Crystal record: Zr2HfGa5 (I4mm)

This crystal was built from Sc2HfGa5 (I4mm) by replacing Sc by Zr.

Structure relaxed by PBEsol in our DFT code. Relaxed separately: the machine-learned potential PET-OMat-S, r2SCAN (our DFT code) and LDA (GPAW).

Computing times, on virtual CPUs of a shared AMD EPYC server
Method | k-points | One run
PBEsol (our DFT code) | 7×7×7 | 43 s on 1 CPU
LDA (GPAW) | 7×7×7 | not given
r2SCAN (our DFT code) | 7×7×7 | 46 s on 1 CPU
HSE06 (our DFT code) | 6×6×6 | 1.7 min on 4 CPUs
PET-OMat-S | n/a | under 1 s on 1 CPU
One run is the wall time to compute the 8-atom cell from scratch, at fixed geometry with those k-points, plus any analysis of its bands, orbitals and charges, which differs between methods.

PBEsol: This metal's shear constants change too much with the k-mesh or smearing to give. The density of states is a broadened average over interpolated bands, and can be 20% or more from the value at the Fermi level itself.

data_Zr2HfGa5
_symmetry_space_group_name_H-M 'I4mm'
_symmetry_Int_Tables_number 107
_cell_length_a 6.219
_cell_length_b 6.219
_cell_length_c 7.189
_cell_angle_alpha 90
_cell_angle_beta 90
_cell_angle_gamma 90
loop_
_atom_site_label
_atom_site_fract_x
_atom_site_fract_y
_atom_site_fract_z
Zr1 0 0.5 0.4955
Ga1 0 0 0.5191
Ga2 0.2103 0.2103 0.241
Hf1 0 0 0.9074

Formation energy (eV/atom): PBEsol gives −0.529, PET-OMat-S gives −0.458, r2SCAN gives −0.521, LDA gives −0.543
Volume per atom (Å³): PBEsol gives 17.38, PET-OMat-S gives 18.20, r2SCAN gives 17.75, LDA gives 16.94
Density of states at E_F (states/eV per atom): PBEsol gives 0.44, r2SCAN gives 0.43, LDA gives 0.43
Highest phonon at Γ (cm⁻¹): PBEsol gives 258, PET-OMat-S gives 241

It has no band gap in PBEsol, and the states at the Fermi level are mainly Zr d and Ga p. It has none in HSE06 either.

At 0 K, PBEsol finds it unstable against strain.